Relaxed structures: Ba4Rh2Ag

In Ba4Rh2Ag, one Ag atom in 4 was replaced by Cu or In. All runs used one cell of 28 atoms, in which the atoms and the lattice relaxed.

Ba4Rh2Ag (I-42d), relaxed in r2SCAN:
{"group": "I-42d", "cell": {"a": 9.844, "c": 9.5}, "sites": [["Ag", "4a", 0, 0, 0], ["Ba", "16e", 0.0674, 0.6809, 0.9223], ["Rh", "8d", 0.1437, 0.75, 0.625]]}

Ba4Rh2Ag (I-42d), relaxed in PBEsol:
{"group": "I-42d", "cell": {"a": 9.612, "c": 9.315}, "sites": [["Ag", "4a", 0, 0, 0], ["Ba", "16e", 0.069, 0.6789, 0.9256], ["Rh", "8d", 0.1452, 0.75, 0.625]]}

Ba4Rh2Ag (I-42d), relaxed in r2SCAN+SOC:
{"group": "I-42d", "cell": {"a": 9.842, "c": 9.501}, "sites": [["Ag", "4a", 0, 0, 0], ["Ba", "16e", 0.0674, 0.6809, 0.9224], ["Rh", "8d", 0.1435, 0.75, 0.625]]}

Ba4Rh2Ag (I-42d), relaxed in HSE06:
{"group": "I-42d", "cell": {"a": 9.932, "c": 9.52}, "sites": [["Ag", "4a", 0, 0, 0], ["Ba", "16e", 0.0658, 0.6825, 0.9195], ["Rh", "8d", 0.1466, 0.75, 0.625]]}

Cu substituting for Ag in Ba4Rh2Ag (I-42d), 1 in 4, relaxed in r2SCAN:
{"group": "P-4", "cell": {"a": 9.816, "c": 9.481}, "sites": [["Ag", "1a", 0, 0, 0], ["Ag", "2g", 0, 0.5, 0.2493], ["Ba", "4h", 0.0676, 0.6803, 0.9215], ["Ba", "4h", 0.0703, 0.8192, 0.3281], ["Ba", "4h", 0.1865, 0.4367, 0.575], ["Ba", "4h", 0.3204, 0.433, 0.1736], ["Cu", "1d", 0.5, 0.5, 0.5], ["Rh", "4h", 0.1475, 0.7513, 0.625], ["Rh", "4h", 0.2511, 0.3588, 0.8733]]}

Cu substituting for Ag in Ba4Rh2Ag (I-42d), 1 in 4, relaxed in PBEsol:
{"group": "P-4", "cell": {"a": 9.585, "c": 9.295}, "sites": [["Ag", "1a", 0, 0, 0], ["Ag", "2g", 0, 0.5, 0.2495], ["Ba", "4h", 0.0695, 0.6783, 0.9251], ["Ba", "4h", 0.0718, 0.8213, 0.3246], ["Ba", "4h", 0.1845, 0.435, 0.5718], ["Ba", "4h", 0.3225, 0.4316, 0.1773], ["Cu", "1d", 0.5, 0.5, 0.5], ["Rh", "4h", 0.149, 0.7512, 0.6249], ["Rh", "4h", 0.2511, 0.3571, 0.8735]]}

Cu substituting for Ag in Ba4Rh2Ag (I-42d), 1 in 4, relaxed in r2SCAN+SOC:
{"group": "P-4", "cell": {"a": 9.814, "c": 9.484}, "sites": [["Ag", "1a", 0, 0, 0], ["Ag", "2g", 0, 0.5, 0.2493], ["Ba", "4h", 0.0676, 0.6803, 0.9217], ["Ba", "4h", 0.0702, 0.8192, 0.328], ["Ba", "4h", 0.1865, 0.4367, 0.5748], ["Ba", "4h", 0.3204, 0.433, 0.1738], ["Cu", "1d", 0.5, 0.5, 0.5], ["Rh", "4h", 0.1475, 0.7513, 0.625], ["Rh", "4h", 0.2511, 0.3587, 0.8733]]}

Cu substituting for Ag in Ba4Rh2Ag (I-42d), 1 in 4, relaxed in HSE06:
{"group": "P-4", "cell": {"a": 9.928, "c": 9.472}, "sites": [["Ag", "1a", 0, 0, 0], ["Ag", "2g", 0, 0.5, 0.2487], ["Ba", "4h", 0.0663, 0.6831, 0.9177], ["Ba", "4h", 0.0688, 0.8159, 0.3317], ["Ba", "4h", 0.189, 0.4383, 0.5783], ["Ba", "4h", 0.3175, 0.4349, 0.1703], ["Cu", "1d", 0.5, 0.5, 0.5], ["Rh", "4h", 0.1591, 0.7521, 0.6248], ["Rh", "4h", 0.2509, 0.3515, 0.8716]]}

In substituting for Ag in Ba4Rh2Ag (I-42d), 1 in 4, relaxed in r2SCAN:
{"group": "P-4", "cell": {"a": 9.898, "c": 9.507}, "sites": [["Ag", "1a", 0, 0, 0], ["Ag", "2g", 0, 0.5, 0.2505], ["Ba", "4h", 0.0615, 0.8177, 0.3289], ["Ba", "4h", 0.0711, 0.6826, 0.9225], ["Ba", "4h", 0.1739, 0.4247, 0.5828], ["Ba", "4h", 0.3165, 0.437, 0.1722], ["In", "1d", 0.5, 0.5, 0.5], ["Rh", "4h", 0.1453, 0.7505, 0.6221], ["Rh", "4h", 0.2435, 0.3493, 0.8881]]}

In substituting for Ag in Ba4Rh2Ag (I-42d), 1 in 4, relaxed in PBEsol:
{"group": "P-4", "cell": {"a": 9.655, "c": 9.326}, "sites": [["Ag", "1a", 0, 0, 0], ["Ag", "2g", 0, 0.5, 0.2482], ["Ba", "4h", 0.0659, 0.8196, 0.325], ["Ba", "4h", 0.0713, 0.6795, 0.9248], ["Ba", "4h", 0.1697, 0.4241, 0.5767], ["Ba", "4h", 0.3192, 0.4328, 0.174], ["In", "1d", 0.5, 0.5, 0.5], ["Rh", "4h", 0.1507, 0.7495, 0.622], ["Rh", "4h", 0.2463, 0.3544, 0.88]]}

In substituting for Ag in Ba4Rh2Ag (I-42d), 1 in 4, relaxed in r2SCAN+SOC:
{"group": "P-4", "cell": {"a": 9.899, "c": 9.512}, "sites": [["Ag", "1a", 0, 0, 0], ["Ag", "2g", 0, 0.5, 0.2511], ["Ba", "4h", 0.0617, 0.8177, 0.3288], ["Ba", "4h", 0.0709, 0.6827, 0.9227], ["Ba", "4h", 0.174, 0.4249, 0.5829], ["Ba", "4h", 0.3163, 0.4368, 0.1722], ["In", "1d", 0.5, 0.5, 0.5], ["Rh", "4h", 0.1454, 0.7498, 0.622], ["Rh", "4h", 0.2437, 0.348, 0.888]]}

In substituting for Ag in Ba4Rh2Ag (I-42d), 1 in 4, relaxed in HSE06:
{"group": "P-4", "cell": {"a": 10.02, "c": 9.478}, "sites": [["Ag", "1a", 0, 0, 0], ["Ag", "2g", 0, 0.5, 0.2527], ["Ba", "4h", 0.0583, 0.8145, 0.3325], ["Ba", "4h", 0.0707, 0.6865, 0.9196], ["Ba", "4h", 0.1786, 0.4257, 0.5869], ["Ba", "4h", 0.3125, 0.4399, 0.1681], ["In", "1d", 0.5, 0.5, 0.5], ["Rh", "4h", 0.1543, 0.747, 0.6177], ["Rh", "4h", 0.2442, 0.3346, 0.8942]]}
